Relaxed structures: Al2B4N5P

Hydrostatic pressure was applied to Al2B4N5P. The atoms and the lattice relaxed at each pressure.

Al2B4N5P (Cm), unstable to distortion according to a learned potential, relaxed in r2SCAN+rVV10 (our DFT code):
{"group": "Cm", "cell": {"a": 14.535, "b": 2.574, "c": 8.326, "beta": 112.62}, "sites": [["Al", "2a", 0.3889, 0.5, 0.7856], ["Al", "2a", 0.4737, 0, 0.3699], ["B", "2a", 0.0552, 0.5, 0.7449], ["B", "2a", 0.1284, 0, 0.1966], ["B", "2a", 0.2051, 0, 0.7381], ["B", "2a", 0.2882, 0.5, 0.2888], ["N", "2a", 0.0053, 0, 0.7449], ["N", "2a", 0.1536, 0.5, 0.7388], ["N", "2a", 0.1783, 0.5, 0.2261], ["N", "2a", 0.3015, 0, 0.7353], ["N", "2a", 0.3382, 0, 0.315], ["P", "2a", 0.4838, 0.5, 0.116]]}

Al2B4N5P (Cm), unstable to distortion according to a learned potential, relaxed in LDA (SIESTA):
{"group": "Cm", "cell": {"a": 14.508, "b": 2.579, "c": 8.097, "beta": 114.17}, "sites": [["Al", "2a", 0.3865, 0.5, 0.7795], ["Al", "2a", 0.4786, 0, 0.3824], ["B", "2a", 0.0538, 0.5, 0.7425], ["B", "2a", 0.1291, 0, 0.202], ["B", "2a", 0.2028, 0, 0.7291], ["B", "2a", 0.2909, 0.5, 0.2956], ["N", "2a", 0.004, 0, 0.7421], ["N", "2a", 0.151, 0.5, 0.73], ["N", "2a", 0.1799, 0.5, 0.232], ["N", "2a", 0.2988, 0, 0.7242], ["N", "2a", 0.3416, 0, 0.322], ["P", "2a", 0.4829, 0.5, 0.1186]]}

Al2B4N5P (Cm), at 0.5 GPa, relaxed in r2SCAN+rVV10 (our DFT code):
{"group": "Cm", "cell": {"a": 14.528, "b": 2.574, "c": 8.25, "beta": 113.21}, "sites": [["Al", "2a", 0.3879, 0.5, 0.7833], ["Al", "2a", 0.475, 0, 0.3731], ["B", "2a", 0.055, 0.5, 0.7451], ["B", "2a", 0.1287, 0, 0.1978], ["B", "2a", 0.2046, 0, 0.7363], ["B", "2a", 0.2889, 0.5, 0.29], ["N", "2a", 0.0051, 0, 0.7447], ["N", "2a", 0.1531, 0.5, 0.7379], ["N", "2a", 0.1787, 0.5, 0.2271], ["N", "2a", 0.3003, 0, 0.7313], ["N", "2a", 0.339, 0, 0.3164], ["P", "2a", 0.4837, 0.5, 0.117]]}

Al2B4N5P (Cm), at 0.5 GPa, relaxed in rVV10 (our DFT code):
{"group": "Cm", "cell": {"a": 14.635, "b": 2.59, "c": 8.384, "beta": 112.76}, "sites": [["Al", "2a", 0.3891, 0.5, 0.7858], ["Al", "2a", 0.474, 0, 0.372], ["B", "2a", 0.0558, 0.5, 0.7468], ["B", "2a", 0.1279, 0, 0.195], ["B", "2a", 0.2051, 0, 0.7388], ["B", "2a", 0.2877, 0.5, 0.2869], ["N", "2a", 0.0061, 0, 0.7467], ["N", "2a", 0.1539, 0.5, 0.7402], ["N", "2a", 0.1779, 0.5, 0.2242], ["N", "2a", 0.3011, 0, 0.7345], ["N", "2a", 0.3377, 0, 0.3133], ["P", "2a", 0.4837, 0.5, 0.1158]]}

Al2B4N5P (Cm), at 0.5 GPa, relaxed in LDA (SIESTA):
{"group": "Cm", "cell": {"a": 14.501, "b": 2.579, "c": 8.041, "beta": 114.68}, "sites": [["Al", "2a", 0.3857, 0.5, 0.7774], ["Al", "2a", 0.4795, 0, 0.3844], ["B", "2a", 0.0541, 0.5, 0.744], ["B", "2a", 0.1291, 0, 0.2024], ["B", "2a", 0.2026, 0, 0.7285], ["B", "2a", 0.2913, 0.5, 0.2957], ["N", "2a", 0.0041, 0, 0.743], ["N", "2a", 0.1509, 0.5, 0.7305], ["N", "2a", 0.18, 0.5, 0.2319], ["N", "2a", 0.2978, 0, 0.7207], ["N", "2a", 0.3421, 0, 0.3223], ["P", "2a", 0.4827, 0.5, 0.1193]]}

Al2B4N5P (Cm), at 1 GPa, relaxed in r2SCAN+rVV10 (our DFT code):
{"group": "Cm", "cell": {"a": 14.521, "b": 2.574, "c": 8.184, "beta": 113.76}, "sites": [["Al", "2a", 0.3871, 0.5, 0.7813], ["Al", "2a", 0.4761, 0, 0.3759], ["B", "2a", 0.055, 0.5, 0.7456], ["B", "2a", 0.1288, 0, 0.1988], ["B", "2a", 0.2043, 0, 0.7349], ["B", "2a", 0.2894, 0.5, 0.2908], ["N", "2a", 0.005, 0, 0.7447], ["N", "2a", 0.1528, 0.5, 0.7373], ["N", "2a", 0.1789, 0.5, 0.2277], ["N", "2a", 0.2993, 0, 0.7277], ["N", "2a", 0.3397, 0, 0.3175], ["P", "2a", 0.4835, 0.5, 0.118]]}

Al2B4N5P (Cm), at 1 GPa, relaxed in rVV10 (our DFT code):
{"group": "Cm", "cell": {"a": 14.627, "b": 2.589, "c": 8.314, "beta": 113.23}, "sites": [["Al", "2a", 0.3884, 0.5, 0.7839], ["Al", "2a", 0.4749, 0, 0.3745], ["B", "2a", 0.0559, 0.5, 0.7471], ["B", "2a", 0.1279, 0, 0.1959], ["B", "2a", 0.2049, 0, 0.7376], ["B", "2a", 0.2881, 0.5, 0.2878], ["N", "2a", 0.006, 0, 0.7466], ["N", "2a", 0.1538, 0.5, 0.7398], ["N", "2a", 0.178, 0.5, 0.2249], ["N", "2a", 0.3003, 0, 0.731], ["N", "2a", 0.3382, 0, 0.3144], ["P", "2a", 0.4834, 0.5, 0.1165]]}

Al2B4N5P (Cm), at 1 GPa, relaxed in LDA (SIESTA):
{"group": "Cm", "cell": {"a": 14.493, "b": 2.579, "c": 7.99, "beta": 115.21}, "sites": [["Al", "2a", 0.3848, 0.5, 0.7754], ["Al", "2a", 0.4806, 0, 0.3864], ["B", "2a", 0.0543, 0.5, 0.7458], ["B", "2a", 0.1292, 0, 0.2026], ["B", "2a", 0.2023, 0, 0.728], ["B", "2a", 0.2917, 0.5, 0.2954], ["N", "2a", 0.0042, 0, 0.744], ["N", "2a", 0.1508, 0.5, 0.7311], ["N", "2a", 0.1802, 0.5, 0.2316], ["N", "2a", 0.2968, 0, 0.7175], ["N", "2a", 0.3427, 0, 0.3223], ["P", "2a", 0.4825, 0.5, 0.12]]}

Al2B4N5P (Cm), at 1.5 GPa, relaxed in r2SCAN+rVV10 (our DFT code):
{"group": "Cm", "cell": {"a": 14.513, "b": 2.574, "c": 8.125, "beta": 114.3}, "sites": [["Al", "2a", 0.3864, 0.5, 0.7793], ["Al", "2a", 0.4771, 0, 0.3784], ["B", "2a", 0.0552, 0.5, 0.7466], ["B", "2a", 0.1288, 0, 0.1995], ["B", "2a", 0.2041, 0, 0.7336], ["B", "2a", 0.2898, 0.5, 0.2912], ["N", "2a", 0.0051, 0, 0.7453], ["N", "2a", 0.1528, 0.5, 0.737], ["N", "2a", 0.179, 0.5, 0.228], ["N", "2a", 0.2984, 0, 0.724], ["N", "2a", 0.3402, 0, 0.3182], ["P", "2a", 0.4831, 0.5, 0.119]]}

Al2B4N5P (Cm), at 1.5 GPa, relaxed in rVV10 (our DFT code):
{"group": "Cm", "cell": {"a": 14.621, "b": 2.588, "c": 8.258, "beta": 113.92}, "sites": [["Al", "2a", 0.3876, 0.5, 0.7812], ["Al", "2a", 0.476, 0, 0.3767], ["B", "2a", 0.0561, 0.5, 0.7481], ["B", "2a", 0.128, 0, 0.1972], ["B", "2a", 0.2047, 0, 0.7363], ["B", "2a", 0.2886, 0.5, 0.2886], ["N", "2a", 0.0061, 0, 0.747], ["N", "2a", 0.1538, 0.5, 0.7399], ["N", "2a", 0.1782, 0.5, 0.226], ["N", "2a", 0.2991, 0, 0.7266], ["N", "2a", 0.3389, 0, 0.3152], ["P", "2a", 0.483, 0.5, 0.1171]]}

Al2B4N5P (Cm), at 1.5 GPa, relaxed in LDA (SIESTA):
{"group": "Cm", "cell": {"a": 14.485, "b": 2.579, "c": 7.944, "beta": 115.75}, "sites": [["Al", "2a", 0.384, 0.5, 0.7734], ["Al", "2a", 0.4815, 0, 0.3883], ["B", "2a", 0.0546, 0.5, 0.7478], ["B", "2a", 0.1291, 0, 0.2027], ["B", "2a", 0.2022, 0, 0.7275], ["B", "2a", 0.292, 0.5, 0.295], ["N", "2a", 0.0044, 0, 0.7452], ["N", "2a", 0.151, 0.5, 0.7319], ["N", "2a", 0.1801, 0.5, 0.2311], ["N", "2a", 0.2958, 0, 0.714], ["N", "2a", 0.3431, 0, 0.3223], ["P", "2a", 0.4821, 0.5, 0.1207]]}
